Relaxed structures from a DFT study of W on Ga's site in Ga2O3 (C2/m)

They can include metastable forms and reference structures, such as a clean host or a free molecule. Learned potentials proposed many of the starting structures, and made any amorphous part.

A periodic cell (Ga63O96W, atomic moments summing to 2.8 μB), relaxed in r2SCAN:
160
Lattice="0 -12.1589 0 10.8679 0 5.6456 -2.7772 -6.0795 11.2817" pbc="T T T"
O -0.305 -10.628 1.378
O -0.298 -7.595 1.38
O -0.298 -4.562 1.38
O -0.305 -1.528 1.377
Ga 0.67 -12.157 1.662
Ga 0.704 -9.113 1.661
Ga 0.704 -6.078 1.663
Ga 0.702 -3.043 1.661
O 3.553 -10.53 2.237
O 3.565 -7.575 2.211
O 3.564 -4.586 2.212
O 3.554 -1.627 2.236
O 1.188 -12.161 3.425
O 1.174 -9.118 3.435
O 1.179 -6.081 3.436
O 1.174 -3.045 3.435
Ga 4.052 -10.622 3.998
Ga 4.044 -7.597 3.983
Ga 4.045 -4.568 3.984
Ga 4.053 -1.539 3.999
O 5.037 -12.16 4.251
O 5.051 -9.106 4.286
O 5.045 -6.082 4.276
O 5.05 -3.057 4.286
Ga 0.825 -13.681 4.588
Ga 6.948 -12.16 4.603
Ga 0.825 -10.641 4.588
Ga 6.952 -9.11 4.613
Ga 0.82 -7.601 4.592
Ga 6.952 -6.082 4.603
Ga 0.82 -4.562 4.592
Ga 6.952 -3.052 4.613
O 2.708 -13.679 5.292
O 8.833 -12.16 5.301
O 2.708 -10.639 5.292
O 8.833 -9.113 5.303
O 2.707 -7.601 5.288
O 8.833 -6.081 5.298
O 2.707 -4.559 5.289
O 8.833 -3.049 5.304
O 0.651 -12.159 5.988
O 6.772 -10.641 6.003
O 0.65 -9.121 5.99
O 6.777 -7.596 6.005
O 0.651 -6.08 5.992
O 6.777 -4.565 6.005
O 0.65 -3.039 5.99
O 6.772 -1.519 6.004
Ga 2.534 -12.159 6.688
Ga 8.656 -10.637 6.695
Ga 2.533 -9.12 6.687
Ga 8.664 -7.598 6.698
Ga 2.534 -6.08 6.686
Ga 8.664 -4.564 6.698
Ga 2.533 -3.039 6.688
Ga 8.656 -1.523 6.696
O -1.687 -13.672 7.006
O 4.443 -12.156 7.015
O -1.687 -10.64 7.006
O 4.441 -9.117 7.023
O -1.68 -7.595 7.015
O 4.439 -6.077 7.025
O -1.68 -4.559 7.015
O 4.441 -3.037 7.023
Ga -0.691 -15.189 7.289
Ga 5.439 -13.675 7.309
Ga -0.686 -12.155 7.296
Ga 5.439 -10.636 7.309
Ga -0.69 -9.122 7.289
Ga 5.439 -7.596 7.307
Ga -0.679 -6.077 7.302
Ga 5.439 -4.557 7.307
O 2.173 -13.678 7.847
O 2.173 -10.64 7.847
O 2.172 -7.6 7.844
O 2.172 -4.559 7.844
O 8.305 -12.16 7.854
O 8.297 -9.118 7.854
O 8.299 -6.081 7.855
O 8.297 -3.043 7.854
O -0.225 -15.181 9.062
O 5.922 -13.678 9.079
O -0.216 -12.158 9.071
O 5.922 -10.641 9.078
O -0.225 -9.135 9.062
O 5.91 -7.597 9.081
O -0.205 -6.079 9.076
O 5.909 -4.564 9.081
Ga 2.655 -13.679 9.618
Ga 8.782 -12.164 9.625
Ga 2.655 -10.646 9.619
Ga 8.786 -9.126 9.622
Ga 2.653 -7.615 9.612
Ga 8.781 -6.085 9.625
Ga 2.655 -4.551 9.613
Ga 8.786 -3.043 9.622
O 3.655 -15.196 9.907
O 9.784 -13.682 9.907
O 3.654 -12.161 9.905
O 9.784 -10.646 9.907
O 3.654 -9.127 9.907
O 9.779 -7.604 9.913
O 3.627 -6.083 9.934
O 9.779 -4.565 9.912
Ga -0.607 -16.695 10.204
Ga 5.565 -15.197 10.235
Ga -0.583 -13.671 10.232
Ga 5.562 -12.16 10.237
Ga -0.582 -10.645 10.232
Ga 5.565 -9.123 10.235
Ga -0.608 -7.621 10.205
Ga 5.553 -6.081 10.243
O 1.294 -16.633 10.901
O 7.452 -15.197 10.929
O 1.317 -13.663 10.924
O 7.447 -12.16 10.929
O 1.316 -10.656 10.924
O 7.453 -9.124 10.929
O 1.293 -7.687 10.899
O 7.447 -6.081 10.931
O -0.754 -15.184 11.624
O 5.392 -13.677 11.633
O -0.745 -12.158 11.631
O 5.392 -10.642 11.633
O -0.755 -9.134 11.625
O 5.405 -7.611 11.63
O -0.823 -6.08 11.58
O 5.404 -4.551 11.629
Ga 1.154 -15.144 12.323
Ga 7.274 -13.676 12.327
Ga 1.151 -12.159 12.323
Ga 7.275 -10.642 12.327
Ga 1.15 -9.174 12.323
Ga 7.285 -7.601 12.325
W 1.152 -6.08 12.294
Ga 7.285 -4.56 12.325
O 3.074 -15.195 12.663
O 3.063 -12.158 12.658
O 3.071 -9.123 12.665
O 3.169 -6.08 12.734
Ga 4.111 -16.689 12.973
Ga 4.067 -13.672 12.951
Ga 4.067 -10.644 12.951
Ga 4.111 -7.63 12.973
O 6.906 -15.197 13.48
O 6.909 -12.159 13.486
O 6.907 -9.122 13.481
O 6.905 -6.081 13.479
O 4.541 -13.676 14.725
O 4.541 -10.644 14.725
O 4.56 -16.705 14.75
O 4.56 -7.616 14.75
Ga 7.368 -15.193 15.257
Ga 7.379 -12.162 15.261
Ga 7.369 -9.131 15.257
Ga 7.368 -6.082 15.256
O 8.361 -16.715 15.531
O 8.377 -13.679 15.544
O 8.377 -10.643 15.545
O 8.361 -7.607 15.531

A periodic cell (Ga63O96W, charge +2, atomic moments summing to 1 μB), relaxed in r2SCAN:
160
Lattice="0 -12.1589 0 10.8679 0 5.6456 -2.7772 -6.0795 11.2817" pbc="T T T"
O -0.298 -10.626 1.361
O -0.289 -7.596 1.37
O -0.289 -4.556 1.37
O -0.298 -1.526 1.361
Ga 0.613 -12.155 1.718
Ga 0.7 -9.109 1.667
Ga 0.703 -6.075 1.666
Ga 0.7 -3.042 1.667
O 3.634 -10.635 2.224
O 3.558 -7.59 2.215
O 3.558 -4.565 2.214
O 3.634 -1.52 2.225
O 1.218 -12.157 3.439
O 1.207 -9.132 3.43
O 1.189 -6.078 3.438
O 1.206 -3.024 3.431
Ga 4.038 -7.586 3.992
Ga 4.038 -4.567 3.99
Ga 4.049 -10.623 4.073
Ga 4.049 -1.531 4.075
O 5.04 -12.157 4.217
O 5.039 -9.109 4.257
O 5.043 -6.077 4.269
O 5.039 -3.045 4.258
Ga 0.811 -13.678 4.604
Ga 6.947 -12.156 4.625
Ga 0.811 -10.637 4.603
Ga 6.948 -9.107 4.608
Ga 0.827 -7.6 4.593
Ga 6.954 -6.078 4.601
Ga 0.826 -4.556 4.593
Ga 6.948 -3.048 4.609
O 2.694 -13.672 5.31
O 8.827 -12.157 5.295
O 2.695 -10.639 5.31
O 8.826 -9.122 5.293
O 2.709 -7.599 5.297
O 8.835 -6.078 5.295
O 2.709 -4.554 5.296
O 8.825 -3.034 5.293
O 0.643 -12.156 5.995
O 6.762 -10.637 5.994
O 0.652 -9.12 5.989
O 6.777 -7.598 5.996
O 0.657 -6.078 6.001
O 6.777 -4.558 5.996
O 0.651 -3.035 5.99
O 6.761 -1.517 5.995
Ga 2.518 -12.157 6.714
Ga 8.649 -10.632 6.695
Ga 2.528 -9.112 6.699
Ga 8.664 -7.595 6.695
Ga 2.537 -6.077 6.68
Ga 8.665 -4.561 6.696
Ga 2.527 -3.041 6.699
Ga 8.648 -1.524 6.696
O -1.688 -13.677 7.017
O 4.438 -12.153 6.999
O -1.689 -10.632 7.016
O 4.437 -9.113 7.021
O -1.665 -7.587 7.05
O 4.438 -6.074 7.033
O -1.665 -4.565 7.05
O 4.437 -3.035 7.021
Ga -0.684 -15.188 7.29
Ga 5.433 -13.672 7.316
Ga -0.698 -12.154 7.297
Ga 5.434 -10.633 7.316
Ga -0.682 -9.121 7.289
Ga 5.443 -7.594 7.301
Ga -0.654 -6.075 7.325
Ga 5.443 -4.553 7.301
O 8.311 -12.157 7.848
O 8.3 -9.116 7.85
O 2.166 -13.681 7.857
O 2.166 -10.632 7.857
O 2.155 -7.59 7.855
O 8.31 -6.078 7.854
O 2.154 -4.564 7.853
O 8.299 -3.04 7.85
O -0.189 -15.181 9.068
O 5.921 -13.675 9.082
O -0.207 -12.157 9.069
O 5.921 -10.64 9.082
O -0.189 -9.134 9.068
O 5.909 -7.6 9.079
O -0.214 -6.079 9.141
O 5.911 -4.556 9.079
Ga 2.665 -13.676 9.62
Ga 8.766 -12.16 9.629
Ga 2.664 -10.643 9.62
Ga 8.784 -9.122 9.621
Ga 2.686 -7.602 9.597
Ga 8.801 -6.082 9.623
Ga 2.685 -4.555 9.595
Ga 8.785 -3.041 9.621
O 3.649 -15.198 9.929
O 9.782 -13.674 9.899
O 3.655 -12.159 9.913
O 9.783 -10.646 9.899
O 3.649 -9.12 9.929
O 9.79 -7.607 9.914
O 9.79 -4.555 9.914
O 3.644 -6.078 9.956
Ga -0.601 -16.661 10.187
Ga 5.573 -15.192 10.234
Ga -0.575 -13.662 10.223
Ga 5.564 -12.158 10.243
Ga -0.575 -10.653 10.223
Ga 5.572 -9.123 10.235
Ga -0.603 -7.656 10.188
Ga 5.581 -6.078 10.224
O 7.453 -15.204 10.936
O 1.318 -13.668 10.926
O 7.441 -12.158 10.941
O 1.318 -10.646 10.926
O 7.453 -9.113 10.936
O 7.461 -6.078 10.932
O 1.341 -16.71 10.955
O 1.341 -7.608 10.959
O -0.718 -15.231 11.643
O 5.387 -13.684 11.64
O -0.736 -12.157 11.632
O 5.388 -10.632 11.64
O -0.718 -9.085 11.643
O 5.4 -7.587 11.633
O 5.4 -4.569 11.632
O -0.698 -6.08 11.742
Ga 1.167 -15.111 12.307
Ga 7.272 -13.679 12.336
Ga 1.144 -12.157 12.333
Ga 7.272 -10.636 12.337
Ga 1.168 -9.204 12.306
Ga 7.303 -7.594 12.328
W 1.168 -6.077 12.348
Ga 7.302 -4.563 12.328
O 3.053 -6.078 12.638
O 3.059 -15.203 12.67
O 3.051 -12.157 12.66
O 3.061 -9.11 12.67
Ga 4.135 -16.664 12.959
Ga 4.065 -13.665 12.952
Ga 4.065 -10.648 12.952
Ga 4.137 -7.649 12.962
O 6.908 -15.21 13.491
O 6.913 -12.158 13.496
O 6.906 -9.105 13.491
O 6.91 -6.079 13.488
O 4.516 -16.729 14.728
O 4.532 -13.68 14.722
O 4.532 -10.634 14.722
O 4.517 -7.585 14.729
Ga 7.377 -15.198 15.265
Ga 7.391 -12.161 15.269
Ga 7.376 -9.124 15.264
Ga 7.371 -6.081 15.261
O 8.382 -16.724 15.568
O 8.392 -13.686 15.554
O 8.392 -10.634 15.554
O 8.381 -7.596 15.567

A periodic cell (Ga31O48W, charge +3), relaxed in HSE06:
80
Lattice="7.5168 1.5199 -5.6385 -6.1282 7.5993 -0.0024 4.7396 7.5993 5.6432" pbc="T T T"
O 3.483 6.148 -5.278
Ga 5.337 5.94 -4.657
Ga 5.287 3.001 -4.609
O 7.198 3.045 -4.286
O 1.073 7.583 -4.278
Ga 8.208 4.544 -3.984
Ga 2.091 6.082 -4.003
Ga 1.976 9.114 -3.93
O 4.946 4.538 -3.454
O 4.94 1.497 -3.443
O 5.039 7.699 -3.414
O 2.575 3.059 -2.205
O 2.58 6.109 -2.231
O 8.657 7.592 -2.21
O 2.567 9.128 -2.208
O 2.562 12.142 -2.223
Ga 5.425 4.54 -1.687
Ga -0.643 6.082 -1.706
Ga -0.666 9.099 -1.706
Ga 5.479 7.585 -1.508
Ga 5.473 10.65 -1.503
O 0.303 4.558 -1.359
O 6.421 6.056 -1.415
O 0.309 7.597 -1.355
O 6.438 9.118 -1.401
O 0.272 10.624 -1.372
O 6.423 12.18 -1.402
Ga 2.152 1.574 -1.108
Ga 2.217 4.602 -1.09
Ga 2.218 7.611 -1.059
Ga 8.332 6.057 -1.047
Ga 8.348 9.102 -1.035
Ga 2.192 10.644 -1.048
O 4.092 4.576 -0.374
O 10.208 9.113 -0.356
O 4.072 13.668 -0.358
O -2 6.184 -0.34
O 4.086 7.608 -0.334
O -2.007 9 -0.337
O 4.078 10.634 -0.336
O 2.043 6.078 0.345
O 2.035 9.113 0.349
O 8.155 10.651 0.336
O 2.02 12.144 0.344
O 2.088 2.972 0.383
O 8.144 7.591 0.353
O -4.054 7.594 0.48
Ga -2.193 10.782 0.999
Ga 3.9 15.176 1.029
Ga 3.929 6.121 1.07
W -2.213 7.595 1.081
Ga 3.926 9.131 1.081
Ga 3.911 12.163 1.057
O -0.327 7.589 1.343
O -0.311 4.56 1.356
O 5.834 6.092 1.382
O 5.846 9.125 1.382
O -0.334 10.624 1.374
O 5.841 12.165 1.362
Ga 0.685 12.162 1.634
Ga 0.766 6.021 1.663
Ga 6.837 7.606 1.686
Ga 0.753 9.164 1.652
Ga 6.834 10.65 1.658
O 3.552 4.585 2.209
O 3.554 7.616 2.218
O -2.478 9.003 2.23
O 3.559 10.647 2.207
O 3.546 13.675 2.208
O 1.139 9.093 3.416
O 1.165 12.138 3.414
O 1.126 15.2 3.493
Ga 4.025 7.605 3.984
Ga 4.048 10.646 3.96
Ga -2.118 12.171 3.986
O 5.02 9.122 4.285
O -1.117 13.682 4.282
Ga 0.762 13.622 4.518
Ga 0.818 10.613 4.558
O 2.695 10.632 5.248

A periodic cell (Ga31O48W, charge +2, net moment 1 μB), relaxed in HSE06:
80
Lattice="7.5168 1.5199 -5.6385 -6.1282 7.5993 -0.0024 4.7396 7.5993 5.6432" pbc="T T T"
O 3.441 6.112 -5.286
Ga 5.295 3.017 -4.606
Ga 5.328 5.988 -4.627
O 7.21 3.041 -4.282
O 1.078 7.59 -4.273
Ga 8.213 4.547 -3.981
Ga 2.082 6.078 -3.993
Ga 2 9.115 -3.935
O 4.948 1.507 -3.443
O 4.956 4.541 -3.445
O 5.033 7.606 -3.424
O 2.57 3.066 -2.215
O 2.557 6.103 -2.219
O 8.656 7.603 -2.203
O 2.564 9.122 -2.203
O 2.562 12.148 -2.216
Ga 5.427 4.55 -1.674
Ga -0.674 6.074 -1.694
Ga -0.688 9.119 -1.692
Ga 5.448 7.587 -1.577
Ga 5.44 10.655 -1.579
O 0.296 4.559 -1.371
O 6.419 6.065 -1.387
O 0.28 7.601 -1.353
O 6.418 9.122 -1.409
O 0.284 10.632 -1.38
O 6.416 12.177 -1.387
Ga 2.172 1.584 -1.095
Ga 2.208 4.589 -1.069
Ga 2.203 7.607 -1.051
Ga 8.328 6.066 -1.044
Ga 8.327 9.111 -1.03
Ga 2.197 10.646 -1.046
O 4.092 4.581 -0.364
O 10.209 9.118 -0.358
O 4.077 13.679 -0.361
O -2.015 6.075 -0.334
O 4.086 7.606 -0.341
O -2.02 9.124 -0.333
O 4.082 10.634 -0.342
O 2.038 6.089 0.349
O 8.153 10.645 0.344
O 2.031 12.153 0.348
O 2.053 3.014 0.361
O 8.148 7.599 0.36
O 2.034 9.114 0.35
O -4.05 7.598 0.462
Ga -2.194 10.737 1.02
Ga 3.906 15.186 1.031
Ga 3.938 6.112 1.058
W -2.193 7.6 1.055
Ga 3.933 9.126 1.066
Ga 3.914 12.16 1.053
O -0.311 7.597 1.337
O -0.29 4.556 1.367
O 5.843 6.097 1.396
O 5.847 9.122 1.388
O -0.299 10.643 1.373
O 5.83 12.164 1.369
Ga 0.699 12.171 1.644
Ga 0.761 6.024 1.669
Ga 6.843 7.61 1.694
Ga 0.754 9.173 1.662
Ga 6.825 10.651 1.654
O 3.562 4.59 2.207
O 3.562 7.613 2.213
O -2.486 9.114 2.213
O 3.562 10.639 2.208
O 3.55 13.678 2.204
O 1.138 9.101 3.427
O 1.17 12.141 3.421
O 1.151 15.204 3.497
Ga 4.028 7.607 3.982
Ga 4.041 10.642 3.971
Ga -2.106 12.173 3.982
O 5.028 9.122 4.279
O -1.106 13.688 4.281
Ga 0.781 13.623 4.54
Ga 0.808 10.624 4.579
O 2.695 10.63 5.266

A periodic cell (Ga31O48W, charge +1, net moment 2 μB), relaxed in HSE06:
80
Lattice="7.5168 1.5199 -5.6385 -6.1282 7.5993 -0.0024 4.7396 7.5993 5.6432" pbc="T T T"
O 3.431 6.086 -5.275
Ga 5.304 3.02 -4.602
Ga 5.327 6.005 -4.617
O 7.215 3.043 -4.277
O 1.085 7.589 -4.271
Ga 8.218 4.552 -3.98
Ga 2.08 6.072 -3.986
Ga 2.034 9.117 -3.967
O 4.961 1.506 -3.443
O 4.966 4.538 -3.436
O 5 7.576 -3.424
O 2.562 3.045 -2.209
O 2.548 6.087 -2.212
O 8.669 7.6 -2.199
O 2.549 9.112 -2.212
O 2.545 12.153 -2.209
Ga 5.433 4.548 -1.663
Ga -0.681 6.058 -1.692
Ga -0.689 9.114 -1.686
Ga 5.442 7.593 -1.607
Ga 5.441 10.662 -1.62
O 0.299 4.546 -1.378
O 6.418 6.07 -1.376
O 0.274 7.589 -1.356
O 6.419 9.124 -1.398
O 0.289 10.627 -1.378
O 6.423 12.18 -1.36
Ga 2.17 1.549 -1.074
Ga 2.209 4.567 -1.057
Ga 2.197 7.6 -1.051
Ga 2.203 10.638 -1.051
Ga 8.328 6.07 -1.044
Ga 8.328 9.116 -1.035
O 4.097 4.565 -0.358
O -2.032 6.016 -0.379
O 4.088 7.603 -0.352
O 10.214 9.113 -0.358
O 4.09 10.636 -0.351
O 4.082 13.675 -0.363
O -2.026 9.126 -0.345
O 2.048 6.078 0.346
O 2.04 9.12 0.349
O 2.043 3.026 0.355
O -4.105 7.584 0.371
O 8.156 7.599 0.359
O 8.158 10.637 0.358
O 2.033 12.156 0.351
Ga 3.938 6.1 1.047
W -2.18 7.574 1.025
Ga 3.918 12.154 1.044
Ga 3.916 15.186 1.033
Ga 3.932 9.125 1.051
Ga -2.201 10.698 1.053
O -0.284 4.562 1.374
O 5.842 6.093 1.385
O -0.24 7.613 1.38
O 5.841 9.119 1.378
O -0.289 10.644 1.374
O 5.829 12.155 1.378
Ga 0.755 6.048 1.665
Ga 6.839 7.607 1.679
Ga 0.754 9.166 1.68
Ga 6.825 10.642 1.661
Ga 0.699 12.169 1.651
O 3.566 4.591 2.208
O 3.562 7.609 2.202
O -2.537 9.178 2.237
O 3.564 10.637 2.204
O 3.565 13.672 2.197
O 1.165 9.119 3.45
O 1.159 12.148 3.427
O 1.161 15.204 3.462
Ga 4.026 7.6 3.973
Ga 4.035 10.636 3.971
Ga -2.099 12.166 3.979
O 5.02 9.116 4.264
O -1.109 13.684 4.266
Ga 0.81 10.636 4.596
Ga 0.786 13.646 4.56
O 2.701 10.622 5.277

A periodic cell (Ga31O48W, net moment 3 μB), relaxed in HSE06:
80
Lattice="7.5168 1.5199 -5.6385 -6.1282 7.5993 -0.0024 4.7396 7.5993 5.6432" pbc="T T T"
O 3.412 6.067 -5.282
Ga 5.311 3.021 -4.598
Ga 5.323 6.024 -4.596
O 7.22 3.044 -4.263
O 1.084 7.585 -4.261
Ga 8.223 4.555 -3.973
Ga 2.085 6.072 -3.978
Ga 2.052 9.112 -3.978
O 4.967 1.508 -3.441
O 4.964 4.527 -3.431
O 4.958 7.49 -3.406
O 2.537 3.053 -2.214
O 2.53 6.08 -2.202
O 8.703 7.585 -2.174
O 2.547 9.109 -2.213
O 2.553 12.151 -2.201
Ga 5.441 4.55 -1.663
Ga -0.702 6.068 -1.677
Ga -0.698 9.126 -1.675
Ga 5.441 7.578 -1.645
Ga 5.441 10.654 -1.649
O 0.284 4.554 -1.379
O 6.432 6.063 -1.355
O 0.267 7.597 -1.354
O 6.416 9.116 -1.397
O 0.303 10.632 -1.381
O 6.423 12.173 -1.361
Ga 2.174 1.542 -1.069
Ga 2.196 4.564 -1.046
Ga 8.335 6.067 -1.033
Ga 2.194 7.596 -1.045
Ga 8.329 9.117 -1.041
Ga 2.21 10.633 -1.05
O 4.101 4.574 -0.366
O -2.054 5.994 -0.388
O 4.096 7.601 -0.358
O 10.222 9.115 -0.352
O -2.052 9.203 -0.39
O 4.101 10.636 -0.358
O 4.094 13.669 -0.355
O -4.174 7.596 0.312
O 2.053 9.126 0.346
O 2.025 3.05 0.351
O 2.05 6.074 0.351
O 8.164 7.599 0.364
O 8.158 10.631 0.363
O 2.041 12.155 0.358
Ga 3.939 6.098 1.036
W -2.2 7.598 0.99
Ga 3.937 9.123 1.039
Ga -2.194 10.693 1.032
Ga 3.925 12.155 1.045
Ga 3.921 15.187 1.042
O -0.276 4.56 1.386
O 5.845 6.085 1.383
O -0.179 7.6 1.445
O 5.842 9.116 1.373
O -0.276 10.637 1.371
O 5.829 12.156 1.379
Ga 0.755 6.053 1.688
Ga 6.839 7.602 1.67
Ga 0.757 9.146 1.684
Ga 6.822 10.641 1.659
Ga 0.703 12.161 1.655
O 3.576 4.59 2.199
O 3.567 7.609 2.196
O -2.559 9.227 2.229
O 3.569 10.638 2.199
O 3.567 13.673 2.2
O 1.153 12.151 3.43
O 1.169 15.203 3.442
O 1.183 9.131 3.462
Ga 4.026 7.6 3.97
Ga 4.026 10.641 3.973
Ga -2.098 12.159 3.971
O 5.014 9.121 4.248
O -1.114 13.68 4.251
Ga 0.809 10.643 4.606
Ga 0.786 13.66 4.572
O 2.704 10.627 5.289

A periodic cell (Ga31O48W, charge +3), relaxed in DD-RSH-CAM:
80
Lattice="7.5168 1.5199 -5.6385 -6.1282 7.5993 -0.0024 4.7396 7.5993 5.6432" pbc="T T T"
O 3.488 6.146 -5.271
Ga 5.341 5.933 -4.666
Ga 5.297 2.998 -4.617
O 7.207 3.041 -4.294
O 1.084 7.585 -4.288
Ga 8.204 4.541 -3.984
Ga 2.088 6.083 -4.003
Ga 1.974 9.113 -3.925
O 4.987 4.535 -3.458
O 4.987 1.496 -3.447
O 5.063 7.707 -3.424
O 2.537 3.061 -2.203
O 2.538 6.11 -2.224
O 8.618 7.592 -2.21
O 2.524 9.129 -2.196
O 2.519 12.144 -2.217
Ga 5.43 4.542 -1.684
Ga -0.635 6.084 -1.706
Ga -0.656 9.099 -1.704
Ga 5.478 7.588 -1.508
Ga 5.473 10.646 -1.504
O 0.296 4.56 -1.352
O 6.411 6.059 -1.402
O 6.429 9.117 -1.385
O 0.265 10.625 -1.362
O 6.414 12.175 -1.394
O 0.306 7.597 -1.348
Ga 2.144 1.577 -1.105
Ga 2.209 4.603 -1.084
Ga 8.324 6.059 -1.04
Ga 2.211 7.611 -1.047
Ga 8.343 9.101 -1.031
Ga 2.186 10.646 -1.038
O 4.083 4.574 -0.384
O 10.202 9.113 -0.368
O 4.066 13.67 -0.369
O -2.004 6.188 -0.347
O 4.08 7.607 -0.342
O -2.012 8.995 -0.345
O 4.074 10.634 -0.346
O 8.165 10.649 0.345
O 2.094 2.971 0.392
O 2.049 6.077 0.359
O 8.153 7.593 0.364
O 2.041 9.115 0.364
O 2.028 12.146 0.355
O -4.041 7.594 0.496
Ga -2.188 10.788 0.99
Ga 3.91 15.177 1.021
Ga 3.935 6.122 1.066
W -2.207 7.595 1.072
Ga 3.934 9.132 1.076
Ga 3.92 12.164 1.05
O -0.308 4.555 1.349
O -0.325 7.589 1.33
O 5.841 6.092 1.374
O 5.854 9.125 1.375
O -0.331 10.627 1.366
O 5.851 12.166 1.352
Ga 0.681 12.163 1.632
Ga 0.756 6.018 1.66
Ga 6.833 7.606 1.684
Ga 0.745 9.166 1.65
Ga 6.831 10.65 1.653
O 3.592 4.586 2.206
O 3.595 7.617 2.215
O -2.455 8.994 2.219
O 3.601 10.649 2.202
O 3.591 13.676 2.202
O 1.101 9.092 3.416
O 1.127 12.136 3.417
O 1.088 15.2 3.497
Ga 4.031 7.605 3.986
Ga 4.053 10.647 3.962
Ga -2.112 12.169 3.988
O 5.014 9.124 4.291
O -1.122 13.68 4.288
Ga 0.754 13.619 4.522
Ga 0.811 10.609 4.561
O 2.688 10.633 5.237

A periodic cell (Ga31O48W, charge +2, net moment 1 μB), relaxed in DD-RSH-CAM:
80
Lattice="7.5168 1.5199 -5.6385 -6.1282 7.5993 -0.0024 4.7396 7.5993 5.6432" pbc="T T T"
O 3.447 6.111 -5.277
Ga 5.304 3.017 -4.613
Ga 5.333 5.988 -4.633
O 7.219 3.038 -4.289
O 1.088 7.592 -4.283
Ga 8.209 4.545 -3.982
Ga 2.079 6.08 -3.994
Ga 1.998 9.114 -3.931
O 4.993 1.508 -3.447
O 4.997 4.541 -3.449
O 5.059 7.61 -3.431
O 2.531 3.068 -2.213
O 2.515 6.103 -2.212
O 8.618 7.602 -2.201
O 2.519 9.122 -2.191
O 2.519 12.149 -2.21
Ga 5.432 4.552 -1.672
Ga -0.665 6.075 -1.694
Ga -0.678 9.12 -1.69
Ga 5.45 7.589 -1.579
Ga 5.444 10.652 -1.582
O 0.289 4.559 -1.363
O 6.411 6.067 -1.376
O 6.411 9.121 -1.394
O 0.277 10.634 -1.369
O 6.409 12.174 -1.378
O 0.274 7.601 -1.343
Ga 2.163 1.587 -1.093
Ga 2.2 4.59 -1.062
Ga 8.321 6.067 -1.037
Ga 2.197 7.606 -1.04
Ga 8.322 9.111 -1.025
Ga 2.19 10.648 -1.037
O 4.084 4.577 -0.373
O 10.204 9.119 -0.369
O 4.078 10.635 -0.353
O 4.071 13.681 -0.372
O -2.021 6.078 -0.345
O 4.081 7.603 -0.35
O -2.027 9.12 -0.344
O 2.059 3.013 0.371
O 2.044 6.088 0.363
O 8.158 7.601 0.371
O 2.04 9.114 0.365
O 8.163 10.645 0.354
O 2.039 12.155 0.359
O -4.039 7.597 0.477
W -2.188 7.599 1.044
Ga -2.189 10.736 1.014
Ga 3.923 12.161 1.046
Ga 3.915 15.187 1.024
Ga 3.944 6.111 1.053
Ga 3.941 9.127 1.06
O -0.31 7.596 1.333
O -0.286 4.553 1.359
O 5.85 6.097 1.386
O 5.855 9.123 1.379
O -0.295 10.644 1.363
O 5.839 12.165 1.359
Ga 0.693 12.171 1.641
Ga 0.752 6.023 1.668
Ga 6.837 7.61 1.691
Ga 0.746 9.173 1.662
Ga 6.822 10.652 1.65
O 3.603 4.587 2.203
O 3.604 7.613 2.209
O -2.46 9.109 2.206
O 3.604 10.641 2.202
O 3.594 13.678 2.198
O 1.102 9.101 3.43
O 1.131 12.139 3.423
O 1.112 15.204 3.5
Ga 4.035 7.606 3.984
Ga 4.045 10.643 3.972
Ga -2.1 12.17 3.984
O 5.021 9.123 4.287
O -1.112 13.686 4.287
Ga 0.773 13.619 4.543
Ga 0.802 10.622 4.584
O 2.689 10.634 5.257

A periodic cell (Ga31O48W, charge +1, net moment 2 μB), relaxed in DD-RSH-CAM:
80
Lattice="7.5168 1.5199 -5.6385 -6.1282 7.5993 -0.0024 4.7396 7.5993 5.6432" pbc="T T T"
O 3.438 6.085 -5.266
Ga 5.312 3.02 -4.609
Ga 5.333 6.004 -4.625
O 7.223 3.042 -4.285
O 1.092 7.589 -4.281
Ga 8.214 4.551 -3.981
Ga 2.076 6.073 -3.987
Ga 2.028 9.116 -3.966
O 5.004 1.506 -3.447
O 5.007 4.539 -3.44
O 5.034 7.577 -3.432
O 2.522 3.045 -2.206
O 2.507 6.087 -2.206
O 8.632 7.599 -2.196
O 2.506 9.112 -2.204
O 2.505 12.152 -2.205
Ga 5.438 4.55 -1.661
Ga -0.675 6.058 -1.691
Ga -0.681 9.115 -1.684
Ga 5.446 7.593 -1.61
Ga 5.445 10.66 -1.619
O 0.292 4.546 -1.369
O 6.41 6.072 -1.367
O 6.411 9.123 -1.385
O 0.282 10.629 -1.368
O 0.267 7.589 -1.346
O 6.417 12.178 -1.35
Ga 2.161 1.551 -1.071
Ga 2.201 4.567 -1.049
Ga 8.321 6.071 -1.038
Ga 2.191 7.599 -1.042
Ga 8.322 9.116 -1.03
Ga 2.196 10.639 -1.043
O 4.089 4.563 -0.367
O -2.041 6.016 -0.392
O 4.083 7.601 -0.362
O -2.033 9.122 -0.356
O 10.208 9.114 -0.369
O 4.084 10.637 -0.361
O 4.076 13.677 -0.374
O 2.05 3.025 0.365
O 2.054 6.077 0.359
O -4.101 7.582 0.382
O 8.164 7.599 0.37
O 2.047 9.12 0.363
O 8.166 10.637 0.369
O 2.041 12.157 0.362
Ga 3.944 6.1 1.042
W -2.177 7.575 1.015
Ga 3.938 9.125 1.045
Ga -2.193 10.699 1.047
Ga 3.926 12.154 1.038
Ga 3.923 15.186 1.026
O -0.278 4.561 1.364
O 5.849 6.093 1.375
O -0.235 7.613 1.378
O 5.848 9.12 1.369
O -0.281 10.646 1.363
O 5.837 12.156 1.369
Ga 0.695 12.169 1.648
Ga 0.747 6.049 1.664
Ga 6.833 7.607 1.675
Ga 0.745 9.165 1.679
Ga 6.821 10.642 1.658
O 3.608 4.59 2.204
O 3.603 7.609 2.199
O -2.496 9.181 2.233
O 3.604 10.638 2.2
O 3.607 13.672 2.192
O 1.119 12.147 3.43
O 1.127 9.119 3.452
O 1.121 15.204 3.464
Ga 4.032 7.599 3.975
Ga 4.04 10.637 3.973
Ga -2.093 12.165 3.981
O 5.014 9.117 4.273
O -1.115 13.683 4.273
Ga 0.803 10.635 4.602
Ga 0.777 13.644 4.563
O 2.694 10.624 5.267
